Relaxed structures from a DFT study of Zr on W's site in WS2 (P63/mmc)

They can include metastable forms and reference structures, such as a clean host or a free molecule. Learned potentials proposed many of the starting structures, and made any amorphous part.

A periodic cell (S36W17Zr), relaxed in r2SCAN+rVV10:
54
Lattice="9.5115 0 0 4.7557 8.2372 0 0 0 12.4942" pbc="T T T"
S 1.678 0.869 1.538
S 7.842 0.87 1.532
S 9.516 3.765 1.538
S 4.761 0.913 1.561
S 3.17 3.664 1.572
S 6.35 3.667 1.574
S 4.762 6.416 1.576
S 7.939 6.416 1.561
S 11.095 6.417 1.56
W 3.191 1.813 3.119
W 6.312 1.815 3.117
Zr 9.499 1.821 3.116
W 4.751 4.573 3.117
W 7.928 4.607 3.117
W 11.089 4.603 3.117
W 6.369 7.307 3.117
W 9.508 7.32 3.118
W 12.652 7.305 3.118
S 1.674 0.87 4.698
S 4.762 0.914 4.676
S 7.844 0.87 4.702
S 3.172 3.666 4.662
S 6.349 3.668 4.66
S 9.515 3.764 4.696
S 4.763 6.415 4.658
S 7.938 6.415 4.674
S 11.095 6.416 4.675
S 3.17 1.826 7.812
S 6.341 1.827 7.812
S 9.511 1.828 7.812
S 4.755 4.574 7.813
S 7.926 4.573 7.812
S 11.096 4.574 7.811
S 6.341 7.321 7.813
S 9.511 7.32 7.812
S 12.681 7.321 7.812
W 1.59 0.92 9.371
W 4.761 0.92 9.37
W 7.932 0.921 9.37
W 3.175 3.665 9.37
W 6.346 3.665 9.371
W 9.517 3.666 9.369
W 4.761 6.412 9.37
W 7.931 6.412 9.37
W 11.102 6.412 9.369
S 3.168 1.831 10.929
S 6.339 1.83 10.928
S 9.51 1.832 10.928
S 4.753 4.577 10.927
S 7.926 4.577 10.927
S 11.093 4.577 10.927
S 6.339 7.323 10.928
S 9.51 7.323 10.927
S 12.68 7.323 10.928

A periodic cell (S36W17Zr, atomic moments summing to 1.7 μB), relaxed in r2SCAN+rVV10:
54
Lattice="9.5115 0 0 4.7557 8.2372 0 0 0 12.4942" pbc="T T T"
S 1.671 0.865 1.524
S 7.84 0.867 1.528
S 9.51 3.763 1.525
S 4.753 0.915 1.555
S 3.184 3.67 1.57
S 6.352 3.663 1.57
S 4.762 6.424 1.571
S 7.947 6.416 1.551
S 11.088 6.407 1.553
W 3.185 1.827 3.119
W 6.299 1.819 3.12
Zr 9.507 1.825 3.118
W 4.763 4.584 3.118
W 7.928 4.614 3.12
W 11.098 4.591 3.118
W 6.382 7.302 3.116
W 9.511 7.322 3.119
W 12.644 7.292 3.116
S 1.672 0.865 4.712
S 4.751 0.914 4.683
S 7.839 0.868 4.708
S 3.183 3.672 4.668
S 6.352 3.664 4.668
S 9.509 3.761 4.712
S 4.761 6.423 4.665
S 7.945 6.418 4.686
S 11.091 6.408 4.683
S 3.171 1.829 7.812
S 6.339 1.829 7.812
S 9.51 1.829 7.811
S 4.755 4.574 7.811
S 7.926 4.575 7.811
S 11.095 4.574 7.811
S 6.34 7.321 7.812
S 9.51 7.321 7.813
S 12.682 7.322 7.811
W 1.59 0.92 9.369
W 4.761 0.921 9.37
W 7.932 0.92 9.369
W 3.176 3.666 9.369
W 6.346 3.666 9.369
W 9.517 3.666 9.369
W 4.761 6.412 9.369
W 7.931 6.411 9.369
W 11.102 6.411 9.368
S 3.168 1.83 10.928
S 6.341 1.83 10.927
S 9.51 1.83 10.927
S 4.754 4.577 10.927
S 7.925 4.576 10.926
S 11.096 4.577 10.926
S 6.34 7.322 10.926
S 9.51 7.321 10.925
S 12.68 7.322 10.926

A periodic cell (S36W17Zr, charge +2), relaxed in r2SCAN+rVV10:
54
Lattice="9.5115 0 0 4.7557 8.2372 0 0 0 12.4942" pbc="T T T"
S 1.667 0.851 1.523
S 4.749 0.915 1.549
S 7.833 0.854 1.526
S 9.502 3.773 1.531
S 7.953 6.412 1.53
S 11.081 6.396 1.544
S 3.187 3.667 1.558
S 6.354 3.657 1.56
S 4.761 6.426 1.557
W 3.179 1.829 3.106
W 6.293 1.814 3.113
Zr 9.508 1.816 3.109
W 4.765 4.584 3.106
W 7.919 4.627 3.113
W 11.097 4.585 3.109
W 6.391 7.281 3.099
W 9.506 7.317 3.106
W 12.637 7.282 3.098
S 1.68 0.85 4.688
S 4.742 0.912 4.664
S 7.83 0.861 4.685
S 3.184 3.674 4.655
S 6.353 3.66 4.658
S 9.502 3.763 4.69
S 4.759 6.426 4.65
S 7.948 6.422 4.684
S 11.088 6.403 4.667
S 3.172 1.829 7.807
S 6.338 1.826 7.808
S 9.509 1.828 7.807
S 4.755 4.571 7.808
S 7.927 4.574 7.806
S 11.093 4.571 7.805
S 6.339 7.318 7.806
S 9.509 7.321 7.809
S 12.683 7.322 7.805
W 1.592 0.919 9.357
W 4.761 0.922 9.362
W 7.934 0.921 9.358
W 3.177 3.666 9.359
W 6.348 3.665 9.358
W 9.517 3.667 9.36
W 4.761 6.413 9.359
W 7.932 6.411 9.359
W 11.104 6.41 9.356
S 3.164 1.829 10.912
S 6.343 1.83 10.912
S 9.51 1.828 10.91
S 4.753 4.577 10.909
S 7.923 4.575 10.91
S 11.097 4.577 10.91
S 6.341 7.322 10.91
S 9.51 7.318 10.909
S 12.678 7.32 10.909

A periodic cell (S36W17Zr, charge +2, atomic moments summing to 1.6 μB), relaxed in r2SCAN+rVV10:
54
Lattice="9.5115 0 0 4.7557 8.2372 0 0 0 12.4942" pbc="T T T"
S 1.677 0.86 1.537
S 7.839 0.865 1.529
S 9.514 3.772 1.533
S 7.95 6.409 1.538
S 11.09 6.421 1.547
S 4.768 0.91 1.55
S 3.164 3.661 1.575
S 6.343 3.668 1.566
S 4.764 6.422 1.573
W 3.216 1.804 3.114
W 6.306 1.827 3.123
Zr 9.493 1.824 3.119
W 4.747 4.578 3.119
W 7.913 4.614 3.12
W 11.083 4.63 3.12
W 6.398 7.279 3.119
W 9.507 7.32 3.118
W 12.643 7.297 3.115
S 1.681 0.861 4.698
S 4.764 0.911 4.687
S 7.839 0.867 4.709
S 3.165 3.661 4.661
S 6.342 3.669 4.672
S 9.511 3.771 4.706
S 4.762 6.424 4.664
S 7.949 6.414 4.699
S 11.091 6.42 4.69
S 3.17 1.828 7.815
S 6.34 1.829 7.816
S 9.511 1.829 7.814
S 4.756 4.575 7.815
S 7.926 4.574 7.815
S 11.095 4.574 7.816
S 6.34 7.321 7.816
S 9.511 7.321 7.816
S 12.682 7.32 7.816
W 1.59 0.921 9.37
W 4.762 0.92 9.368
W 7.932 0.92 9.369
W 3.176 3.665 9.368
W 6.346 3.667 9.369
W 9.518 3.665 9.369
W 4.762 6.412 9.369
W 7.931 6.41 9.368
W 11.102 6.413 9.369
S 3.169 1.83 10.922
S 6.34 1.83 10.922
S 9.509 1.83 10.923
S 4.754 4.576 10.922
S 7.925 4.576 10.922
S 11.096 4.576 10.922
S 6.34 7.322 10.922
S 9.509 7.322 10.922
S 12.681 7.322 10.922

A periodic cell (S36W17Zr, charge -2), relaxed in r2SCAN+rVV10:
54
Lattice="9.5115 0 0 4.7557 8.2372 0 0 0 12.4942" pbc="T T T"
S 1.671 0.877 1.514
S 4.761 0.914 1.546
S 7.846 0.873 1.513
S 9.518 3.756 1.515
S 11.095 6.416 1.549
S 3.172 3.665 1.569
S 6.348 3.666 1.568
S 4.761 6.415 1.569
S 7.935 6.414 1.561
W 3.196 1.815 3.118
W 6.309 1.819 3.117
Zr 9.504 1.824 3.115
W 4.755 4.578 3.116
W 7.927 4.597 3.116
W 11.093 4.603 3.117
W 6.36 7.312 3.117
W 9.511 7.323 3.118
W 12.655 7.302 3.117
S 1.669 0.877 4.72
S 4.761 0.913 4.69
S 7.849 0.873 4.72
S 3.174 3.666 4.665
S 6.347 3.667 4.664
S 9.517 3.754 4.718
S 4.761 6.413 4.665
S 7.934 6.413 4.674
S 11.096 6.415 4.687
S 3.17 1.83 7.809
S 6.34 1.831 7.809
S 9.51 1.831 7.808
S 4.755 4.577 7.808
S 7.925 4.575 7.81
S 11.095 4.576 7.809
S 6.339 7.322 7.81
S 9.51 7.322 7.81
S 12.681 7.323 7.809
W 1.59 0.92 9.37
W 4.76 0.92 9.371
W 7.931 0.92 9.37
W 3.175 3.665 9.37
W 6.344 3.665 9.37
W 9.516 3.665 9.371
W 4.76 6.41 9.371
W 7.93 6.41 9.37
W 11.102 6.411 9.37
S 3.17 1.829 10.932
S 6.341 1.829 10.932
S 9.511 1.829 10.933
S 4.755 4.575 10.933
S 7.925 4.574 10.931
S 11.096 4.575 10.931
S 6.34 7.321 10.931
S 9.511 7.32 10.93
S 12.682 7.321 10.931

A periodic cell (S36W17Zr, charge -1, atomic moments summing to 0.8 μB), relaxed in r2SCAN+rVV10:
54
Lattice="9.5115 0 0 4.7557 8.2372 0 0 0 12.4942" pbc="T T T"
S 1.674 0.872 1.529
S 7.843 0.871 1.525
S 9.516 3.762 1.53
S 4.76 0.914 1.555
S 3.172 3.665 1.571
S 6.349 3.667 1.573
S 4.762 6.415 1.573
S 7.937 6.416 1.561
S 11.094 6.417 1.556
W 3.193 1.814 3.119
W 6.311 1.817 3.118
Zr 9.501 1.822 3.118
W 4.753 4.575 3.118
W 7.927 4.604 3.118
W 11.091 4.604 3.118
W 6.365 7.308 3.118
W 9.51 7.322 3.119
W 12.654 7.303 3.118
S 1.674 0.871 4.708
S 4.761 0.913 4.683
S 7.844 0.87 4.711
S 3.172 3.665 4.665
S 6.349 3.667 4.663
S 9.516 3.761 4.707
S 4.762 6.415 4.663
S 7.937 6.415 4.676
S 11.095 6.415 4.681
S 3.17 1.829 7.809
S 6.34 1.829 7.809
S 9.511 1.829 7.809
S 4.755 4.575 7.809
S 7.925 4.575 7.81
S 11.096 4.575 7.809
S 6.34 7.321 7.81
S 9.511 7.321 7.81
S 12.681 7.322 7.809
W 1.59 0.92 9.369
W 4.761 0.92 9.369
W 7.932 0.92 9.369
W 3.175 3.665 9.369
W 6.345 3.665 9.369
W 9.516 3.665 9.369
W 4.76 6.411 9.369
W 7.931 6.411 9.369
W 11.102 6.411 9.369
S 3.169 1.83 10.929
S 6.34 1.83 10.929
S 9.51 1.83 10.929
S 4.754 4.576 10.929
S 7.925 4.575 10.928
S 11.095 4.576 10.928
S 6.339 7.322 10.928
S 9.511 7.321 10.928
S 12.681 7.322 10.928

A periodic cell (S36W17Zr, charge +1, atomic moments summing to 0.8 μB), relaxed in r2SCAN+rVV10:
54
Lattice="9.5115 0 0 4.7557 8.2372 0 0 0 12.4942" pbc="T T T"
S 1.673 0.862 1.533
S 7.84 0.865 1.534
S 9.51 3.767 1.536
S 4.755 0.915 1.561
S 3.182 3.667 1.571
S 6.353 3.663 1.573
S 4.763 6.423 1.572
S 7.948 6.417 1.551
S 11.09 6.407 1.558
W 3.184 1.823 3.119
W 6.302 1.817 3.121
Zr 9.504 1.821 3.118
W 4.76 4.581 3.118
W 7.926 4.619 3.12
W 11.094 4.593 3.118
W 6.382 7.298 3.115
W 9.509 7.321 3.119
W 12.645 7.294 3.114
S 1.675 0.863 4.702
S 4.752 0.915 4.677
S 7.838 0.868 4.702
S 3.18 3.673 4.665
S 6.353 3.666 4.665
S 9.509 3.765 4.701
S 4.761 6.424 4.661
S 7.944 6.421 4.685
S 11.092 6.41 4.677
S 3.171 1.827 7.814
S 6.34 1.827 7.815
S 9.511 1.828 7.814
S 4.755 4.572 7.815
S 7.927 4.574 7.814
S 11.095 4.572 7.812
S 6.341 7.32 7.815
S 9.51 7.321 7.815
S 12.682 7.321 7.813
W 1.591 0.92 9.369
W 4.761 0.921 9.371
W 7.932 0.921 9.369
W 3.176 3.666 9.369
W 6.347 3.666 9.37
W 9.517 3.666 9.369
W 4.761 6.413 9.369
W 7.931 6.412 9.369
W 11.103 6.411 9.367
S 3.166 1.831 10.926
S 6.341 1.831 10.925
S 9.509 1.831 10.924
S 4.753 4.577 10.923
S 7.924 4.577 10.924
S 11.094 4.578 10.924
S 6.339 7.324 10.924
S 9.51 7.321 10.923
S 12.678 7.323 10.924

A periodic cell (S76W37Zr), relaxed in r2SCAN+rVV10:
114
Lattice="-11.0967 -8.2372 0 -12.6819 5.4914 0 -6.341 0 -12.4942" pbc="T T T"
S -15.746 -7.379 -10.954
S -17.436 -4.452 -10.953
S -8.029 0.857 -10.955
S -23.758 -4.581 -10.936
S -20.594 -4.579 -10.922
S -14.275 -4.582 -10.921
S -9.549 -1.86 -10.936
S -25.317 -1.846 -10.934
S -22.176 -1.831 -10.935
S -19.031 -1.779 -10.934
S -15.845 -1.785 -10.935
S -12.696 -1.842 -10.938
S -23.788 0.904 -10.936
S -20.614 0.934 -10.936
S -17.44 0.936 -10.935
S -14.266 0.916 -10.941
S -11.138 0.9 -10.935
S -15.816 3.635 -10.933
S -19.023 3.675 -10.922
Zr -17.433 -6.406 -9.375
W -14.211 -6.43 -9.373
W -25.335 -3.674 -9.374
W -22.172 -3.666 -9.374
W -12.693 -3.671 -9.374
W -19.025 -3.597 -9.374
W -15.846 -3.601 -9.373
W -23.755 -0.921 -9.374
W -20.612 -0.888 -9.374
W -17.436 -0.884 -9.374
W -14.261 -0.9 -9.374
W -11.121 -0.931 -9.375
W -7.976 -0.947 -9.376
W -22.212 1.818 -9.375
W -15.84 1.821 -9.374
W -12.695 1.829 -9.375
W -9.563 1.806 -9.376
W -19.025 1.853 -9.375
W -17.39 4.546 -9.375
S -15.747 -7.38 -7.794
S -20.595 -4.581 -7.827
S -14.275 -4.582 -7.826
S -11.106 -4.587 -7.813
S -17.437 -4.454 -7.795
S -9.549 -1.859 -7.814
S -25.316 -1.846 -7.814
S -22.176 -1.831 -7.814
S -19.031 -1.779 -7.814
S -15.844 -1.785 -7.813
S -12.695 -1.842 -7.811
S -20.614 0.934 -7.814
S -17.441 0.937 -7.813
S -14.266 0.916 -7.808
S -11.138 0.899 -7.815
S -8.031 0.856 -7.796
S -15.817 3.635 -7.816
S -19.025 3.675 -7.828
S -12.661 3.655 -7.813
S -17.437 -6.406 -4.688
S -14.266 -6.407 -4.686
S -11.096 -6.406 -4.684
S -22.192 -3.659 -4.685
S -19.022 -3.66 -4.686
S -15.851 -3.661 -4.686
S -12.681 -3.661 -4.684
S -9.511 -3.66 -4.684
S -20.607 -0.914 -4.685
S -17.436 -0.915 -4.686
S -14.266 -0.915 -4.685
S -11.096 -0.914 -4.685
S -7.926 -0.915 -4.686
S -4.754 -0.915 -4.687
S -19.022 1.832 -4.686
S -15.851 1.831 -4.686
S -12.681 1.832 -4.684
S -9.511 1.832 -4.686
S -14.266 4.577 -4.685
W -12.682 -7.322 -3.124
W -20.608 -4.575 -3.125
W -17.437 -4.576 -3.126
W -14.267 -4.577 -3.124
W -11.097 -4.576 -3.123
W -7.925 -4.575 -3.125
W -22.193 -1.829 -3.124
W -19.022 -1.83 -3.126
W -15.852 -1.831 -3.125
W -12.682 -1.83 -3.124
W -9.511 -1.83 -3.125
W -6.34 -1.83 -3.125
W -17.437 0.915 -3.127
W -14.267 0.915 -3.124
W -11.097 0.916 -3.123
W -7.926 0.916 -3.126
W -4.755 0.915 -3.126
W -15.852 3.661 -3.125
W -12.682 3.662 -3.124
S -14.268 -6.407 -1.564
S -11.096 -6.407 -1.562
S -22.193 -3.66 -1.563
S -19.023 -3.66 -1.565
S -15.852 -3.662 -1.564
S -12.682 -3.661 -1.563
S -9.511 -3.661 -1.564
S -6.341 -3.661 -1.565
S -20.607 -0.915 -1.564
S -17.437 -0.915 -1.565
S -14.268 -0.916 -1.564
S -11.097 -0.915 -1.563
S -7.926 -0.914 -1.566
S -4.755 -0.915 -1.565
S -15.853 1.83 -1.565
S -12.683 1.832 -1.564
S -9.511 1.831 -1.565
S -6.341 1.831 -1.566
S -14.268 4.576 -1.563

A periodic cell (S76W37Zr, charge -2), relaxed in r2SCAN+rVV10:
114
Lattice="-11.0967 -8.2372 0 -12.6819 5.4914 0 -6.341 0 -12.4942" pbc="T T T"
S -15.76 -7.372 -10.977
S -17.437 -4.469 -10.977
S -8.016 0.865 -10.976
S -23.767 -4.578 -10.935
S -20.602 -4.576 -10.925
S -14.271 -4.578 -10.925
S -25.334 -1.839 -10.938
S -22.181 -1.83 -10.935
S -19.027 -1.799 -10.938
S -15.847 -1.8 -10.937
S -12.689 -1.835 -10.935
S -9.534 -1.848 -10.937
S -23.784 0.908 -10.935
S -20.612 0.927 -10.935
S -17.438 0.928 -10.935
S -14.266 0.918 -10.939
S -11.123 0.908 -10.937
S -15.829 3.645 -10.938
S -19.023 3.669 -10.925
Zr -17.436 -6.405 -9.374
W -14.226 -6.418 -9.374
W -25.348 -3.667 -9.373
W -22.185 -3.661 -9.373
W -12.686 -3.665 -9.374
W -19.03 -3.618 -9.374
W -15.843 -3.619 -9.374
W -23.764 -0.922 -9.374
W -20.606 -0.898 -9.374
W -17.437 -0.896 -9.373
W -14.267 -0.903 -9.373
W -11.11 -0.922 -9.373
W -7.957 -0.941 -9.374
W -22.206 1.825 -9.373
W -19.025 1.84 -9.373
W -15.843 1.828 -9.373
W -12.69 1.827 -9.373
W -9.55 1.82 -9.373
W -17.406 4.551 -9.374
S -15.76 -7.372 -7.771
S -20.601 -4.576 -7.822
S -14.27 -4.578 -7.822
S -11.102 -4.583 -7.812
S -17.437 -4.47 -7.771
S -25.333 -1.838 -7.809
S -22.181 -1.829 -7.812
S -19.027 -1.799 -7.809
S -15.847 -1.801 -7.809
S -12.689 -1.835 -7.812
S -9.533 -1.848 -7.809
S -20.611 0.927 -7.812
S -17.438 0.928 -7.812
S -14.267 0.918 -7.808
S -11.122 0.907 -7.809
S -8.016 0.865 -7.771
S -15.83 3.645 -7.809
S -19.022 3.669 -7.822
S -12.671 3.659 -7.812
S -17.437 -6.406 -4.692
S -14.265 -6.406 -4.686
S -11.096 -6.406 -4.683
S -22.193 -3.659 -4.685
S -19.024 -3.66 -4.687
S -15.851 -3.661 -4.688
S -12.68 -3.661 -4.686
S -9.512 -3.662 -4.685
S -20.609 -0.915 -4.685
S -17.438 -0.915 -4.687
S -14.266 -0.915 -4.686
S -11.096 -0.915 -4.686
S -7.925 -0.916 -4.687
S -4.755 -0.916 -4.687
S -19.023 1.831 -4.687
S -15.852 1.831 -4.686
S -12.682 1.831 -4.686
S -9.512 1.832 -4.688
S -14.267 4.578 -4.685
W -12.681 -7.321 -3.122
W -20.608 -4.575 -3.124
W -17.437 -4.576 -3.128
W -14.266 -4.575 -3.125
W -11.096 -4.576 -3.121
W -7.925 -4.576 -3.124
W -22.193 -1.83 -3.121
W -19.023 -1.83 -3.125
W -15.852 -1.831 -3.125
W -12.681 -1.83 -3.124
W -9.51 -1.83 -3.125
W -6.34 -1.83 -3.125
W -17.437 0.915 -3.125
W -14.267 0.916 -3.125
W -11.096 0.916 -3.125
W -7.925 0.916 -3.128
W -4.755 0.916 -3.127
W -15.852 3.662 -3.124
W -12.681 3.662 -3.124
S -14.268 -6.405 -1.563
S -11.096 -6.406 -1.558
S -22.193 -3.662 -1.562
S -19.022 -3.661 -1.564
S -15.853 -3.661 -1.564
S -12.683 -3.66 -1.562
S -9.51 -3.66 -1.562
S -6.341 -3.66 -1.563
S -20.607 -0.914 -1.562
S -17.437 -0.915 -1.563
S -14.267 -0.915 -1.563
S -11.096 -0.915 -1.563
S -7.925 -0.914 -1.565
S -4.755 -0.913 -1.564
S -15.852 1.831 -1.563
S -12.681 1.831 -1.563
S -9.51 1.83 -1.565
S -6.341 1.831 -1.567
S -14.267 4.576 -1.562

A periodic cell (S76W37Zr, charge -1, atomic moments summing to 0.8 μB), relaxed in r2SCAN+rVV10:
114
Lattice="-11.0967 -8.2372 0 -12.6819 5.4914 0 -6.341 0 -12.4942" pbc="T T T"
S -15.75 -7.378 -10.962
S -17.436 -4.457 -10.962
S -8.026 0.859 -10.962
S -23.762 -4.579 -10.935
S -20.598 -4.577 -10.922
S -14.273 -4.58 -10.922
S -9.542 -1.855 -10.935
S -25.323 -1.842 -10.936
S -22.177 -1.83 -10.935
S -19.028 -1.787 -10.936
S -15.845 -1.79 -10.936
S -12.692 -1.839 -10.934
S -23.786 0.906 -10.935
S -20.612 0.93 -10.935
S -17.439 0.933 -10.935
S -14.266 0.917 -10.94
S -11.131 0.904 -10.935
S -15.821 3.639 -10.936
S -19.023 3.671 -10.923
Zr -17.438 -6.405 -9.373
W -14.218 -6.426 -9.372
W -25.341 -3.67 -9.373
W -22.18 -3.662 -9.372
W -12.691 -3.669 -9.373
W -19.028 -3.607 -9.372
W -15.845 -3.608 -9.372
W -23.759 -0.922 -9.373
W -20.607 -0.893 -9.373
W -17.438 -0.889 -9.372
W -14.264 -0.901 -9.372
W -11.116 -0.926 -9.372
W -7.966 -0.945 -9.372
W -22.209 1.821 -9.373
W -19.025 1.844 -9.372
W -15.841 1.825 -9.372
W -12.693 1.828 -9.372
W -9.557 1.813 -9.372
W -17.396 4.547 -9.373
S -15.75 -7.378 -7.784
S -20.598 -4.577 -7.822
S -14.273 -4.58 -7.823
S -11.104 -4.586 -7.811
S -17.436 -4.458 -7.783
S -9.542 -1.855 -7.81
S -25.323 -1.842 -7.809
S -22.177 -1.829 -7.81
S -19.028 -1.787 -7.809
S -15.845 -1.79 -7.809
S -12.692 -1.839 -7.81
S -20.612 0.931 -7.81
S -17.439 0.933 -7.81
S -14.266 0.918 -7.805
S -11.131 0.904 -7.809
S -8.026 0.859 -7.783
S -15.821 3.639 -7.809
S -19.023 3.671 -7.823
S -12.666 3.658 -7.81
S -17.437 -6.406 -4.689
S -14.265 -6.406 -4.686
S -11.096 -6.406 -4.683
S -22.193 -3.66 -4.685
S -19.023 -3.66 -4.687
S -15.851 -3.66 -4.686
S -12.681 -3.661 -4.685
S -9.512 -3.661 -4.684
S -20.609 -0.915 -4.684
S -17.438 -0.915 -4.686
S -14.266 -0.915 -4.685
S -11.096 -0.915 -4.686
S -7.926 -0.916 -4.686
S -4.755 -0.915 -4.686
S -19.023 1.831 -4.685
S -15.852 1.831 -4.685
S -12.681 1.831 -4.685
S -9.512 1.831 -4.687
S -14.267 4.577 -4.685
W -12.681 -7.321 -3.122
W -20.608 -4.575 -3.124
W -17.437 -4.575 -3.127
W -14.266 -4.576 -3.124
W -11.096 -4.576 -3.121
W -7.926 -4.576 -3.123
W -22.193 -1.83 -3.121
W -19.023 -1.83 -3.124
W -15.852 -1.83 -3.125
W -12.681 -1.83 -3.124
W -9.511 -1.83 -3.124
W -6.34 -1.83 -3.124
W -17.438 0.915 -3.124
W -14.267 0.916 -3.124
W -11.096 0.916 -3.125
W -7.925 0.916 -3.127
W -4.755 0.916 -3.126
W -15.852 3.662 -3.124
W -12.681 3.662 -3.124
S -14.268 -6.406 -1.563
S -11.096 -6.406 -1.559
S -22.193 -3.661 -1.562
S -19.022 -3.661 -1.564
S -15.852 -3.661 -1.564
S -12.682 -3.66 -1.562
S -9.51 -3.66 -1.562
S -6.341 -3.661 -1.563
S -20.607 -0.915 -1.562
S -17.437 -0.915 -1.563
S -14.267 -0.915 -1.563
S -11.096 -0.915 -1.563
S -7.925 -0.914 -1.564
S -4.755 -0.914 -1.563
S -15.852 1.831 -1.563
S -12.681 1.831 -1.563
S -9.51 1.83 -1.564
S -6.341 1.831 -1.566
S -14.267 4.576 -1.562

A periodic cell (S36W17Zr, charge -1, net moment 1 μB), relaxed in HSE06:
54
Lattice="9.5115 0 0 4.7557 8.2372 0 0 0 12.4942" pbc="T T T"
S 1.673 0.871 1.539
S 7.842 0.87 1.535
S 9.514 3.761 1.54
S 4.759 0.913 1.565
S 3.17 3.664 1.581
S 6.348 3.666 1.583
S 4.761 6.414 1.583
S 7.936 6.415 1.571
S 11.093 6.415 1.566
W 3.193 1.814 3.119
W 6.311 1.817 3.118
Zr 9.502 1.822 3.118
W 4.753 4.575 3.118
W 7.927 4.604 3.118
W 11.091 4.604 3.118
W 6.366 7.308 3.118
W 9.51 7.322 3.119
W 12.655 7.303 3.118
S 1.672 0.87 4.698
S 4.76 0.912 4.672
S 7.843 0.869 4.701
S 3.171 3.664 4.655
S 6.348 3.666 4.653
S 9.515 3.76 4.697
S 4.761 6.414 4.653
S 7.936 6.414 4.666
S 11.094 6.415 4.671
S 3.171 1.83 7.819
S 6.342 1.83 7.819
S 9.512 1.831 7.819
S 4.756 4.576 7.819
S 7.926 4.576 7.82
S 11.097 4.576 7.819
S 6.341 7.322 7.82
S 9.512 7.322 7.82
S 12.682 7.323 7.819
W 1.59 0.92 9.369
W 4.76 0.92 9.369
W 7.931 0.92 9.369
W 3.175 3.665 9.369
W 6.345 3.665 9.369
W 9.516 3.665 9.369
W 4.76 6.411 9.369
W 7.93 6.411 9.369
W 11.102 6.411 9.369
S 3.17 1.831 10.919
S 6.341 1.831 10.919
S 9.512 1.831 10.919
S 4.756 4.577 10.919
S 7.927 4.577 10.918
S 11.096 4.577 10.918
S 6.341 7.323 10.918
S 9.512 7.322 10.918
S 12.682 7.323 10.918

A periodic cell (S36W17Zr, charge -2), relaxed in HSE06:
54
Lattice="9.5115 0 0 4.7557 8.2372 0 0 0 12.4942" pbc="T T T"
S 1.67 0.876 1.524
S 7.845 0.872 1.523
S 9.517 3.755 1.525
S 4.759 0.912 1.556
S 3.171 3.663 1.579
S 6.346 3.665 1.578
S 4.759 6.414 1.579
S 7.934 6.413 1.571
S 11.093 6.415 1.559
W 3.196 1.815 3.118
W 6.309 1.819 3.117
Zr 9.504 1.824 3.115
W 4.756 4.578 3.116
W 7.927 4.598 3.116
W 11.094 4.603 3.117
W 6.36 7.312 3.117
W 9.512 7.323 3.118
W 12.656 7.302 3.117
S 1.667 0.876 4.71
S 4.76 0.912 4.68
S 7.848 0.872 4.71
S 3.173 3.665 4.655
S 6.346 3.666 4.654
S 9.516 3.753 4.708
S 4.76 6.412 4.654
S 7.932 6.412 4.663
S 11.095 6.414 4.677
S 3.171 1.831 7.819
S 6.342 1.831 7.819
S 9.512 1.831 7.818
S 4.756 4.577 7.818
S 7.926 4.576 7.82
S 11.097 4.577 7.819
S 6.34 7.322 7.82
S 9.511 7.323 7.82
S 12.683 7.324 7.819
W 1.59 0.92 9.37
W 4.76 0.92 9.371
W 7.931 0.92 9.37
W 3.175 3.665 9.37
W 6.344 3.665 9.37
W 9.516 3.665 9.371
W 4.759 6.41 9.371
W 7.93 6.41 9.37
W 11.102 6.411 9.37
S 3.171 1.83 10.922
S 6.342 1.83 10.922
S 9.512 1.831 10.923
S 4.756 4.576 10.923
S 7.926 4.576 10.921
S 11.098 4.576 10.921
S 6.341 7.322 10.921
S 9.512 7.321 10.92
S 12.683 7.322 10.921

A periodic cell (S36W17Zr, charge +2, net moment 2 μB), relaxed in HSE06:
54
Lattice="9.5115 0 0 4.7557 8.2372 0 0 0 12.4942" pbc="T T T"
S 7.841 0.862 1.545
S 9.516 3.776 1.548
S 7.949 6.406 1.548
S 1.681 0.858 1.553
S 4.771 0.91 1.562
S 3.158 3.656 1.59
S 6.34 3.67 1.581
S 4.762 6.422 1.59
S 11.085 6.423 1.558
W 3.219 1.795 3.115
W 6.311 1.826 3.12
Zr 9.494 1.829 3.12
W 4.742 4.576 3.119
W 7.91 4.611 3.12
W 11.079 4.639 3.12
W 6.406 7.275 3.118
W 9.504 7.321 3.119
W 12.633 7.297 3.117
S 3.158 3.656 4.647
S 4.763 6.425 4.647
S 1.684 0.858 4.681
S 4.769 0.911 4.675
S 7.84 0.864 4.692
S 6.339 3.671 4.658
S 9.514 3.773 4.692
S 7.949 6.409 4.689
S 11.085 6.423 4.68
S 3.17 1.829 7.827
S 6.341 1.83 7.827
S 9.511 1.83 7.827
S 4.755 4.576 7.828
S 7.926 4.575 7.827
S 11.095 4.575 7.828
S 6.34 7.321 7.829
S 9.511 7.322 7.828
S 12.682 7.322 7.828
W 1.591 0.922 9.369
W 4.763 0.922 9.368
W 7.933 0.921 9.368
W 3.177 3.666 9.368
W 6.347 3.667 9.368
W 9.518 3.666 9.369
W 4.763 6.413 9.369
W 7.932 6.411 9.368
W 11.103 6.413 9.369
S 3.17 1.83 10.91
S 6.341 1.83 10.91
S 9.511 1.83 10.91
S 4.755 4.576 10.909
S 7.926 4.576 10.909
S 11.096 4.576 10.909
S 6.341 7.322 10.909
S 9.511 7.322 10.908
S 12.681 7.322 10.91
